Relaxed structures: RuGe

In RuGe, every Ru atom was replaced by Ti, Os or Ir. Each began in the structure of RuGe, and the atoms and the lattice relaxed within its symmetry.

RuGe (P213), relaxed in MS1 (VASP):
{"group": "P2_13", "cell": {"a": 4.829}, "sites": [["Ge", "4a", 0.1622, 0.8378, 0.3378], ["Ru", "4a", 0.1302, 0.6302, 0.8698]]}

TiGe (P213), unstable to distortion according to a learned potential, relaxed in r2SCAN (VASP):
{"group": "P2_13", "cell": {"a": 5.071}, "sites": [["Ge", "4a", 0.1577, 0.8423, 0.3423], ["Ti", "4a", 0.1421, 0.6421, 0.8579]]}

TiGe (P213), unstable to distortion according to a learned potential, relaxed in MS1 (VASP):
{"group": "P2_13", "cell": {"a": 5.062}, "sites": [["Ge", "4a", 0.1556, 0.8444, 0.3444], ["Ti", "4a", 0.1418, 0.6418, 0.8582]]}

OsGe (P213), relaxed in r2SCAN (VASP):
{"group": "P2_13", "cell": {"a": 4.907}, "sites": [["Ge", "4a", 0.1657, 0.8343, 0.3343], ["Os", "4a", 0.1211, 0.6211, 0.8789]]}

OsGe (P213), relaxed in MS1 (VASP):
{"group": "P2_13", "cell": {"a": 4.86}, "sites": [["Ge", "4a", 0.1629, 0.8371, 0.3371], ["Os", "4a", 0.1251, 0.6251, 0.8749]]}

IrGe (P213), relaxed in MS1 (VASP):
{"group": "P2_13", "cell": {"a": 4.848}, "sites": [["Ge", "4a", 0.1608, 0.8392, 0.3392], ["Ir", "4a", 0.1644, 0.6644, 0.8356]]}
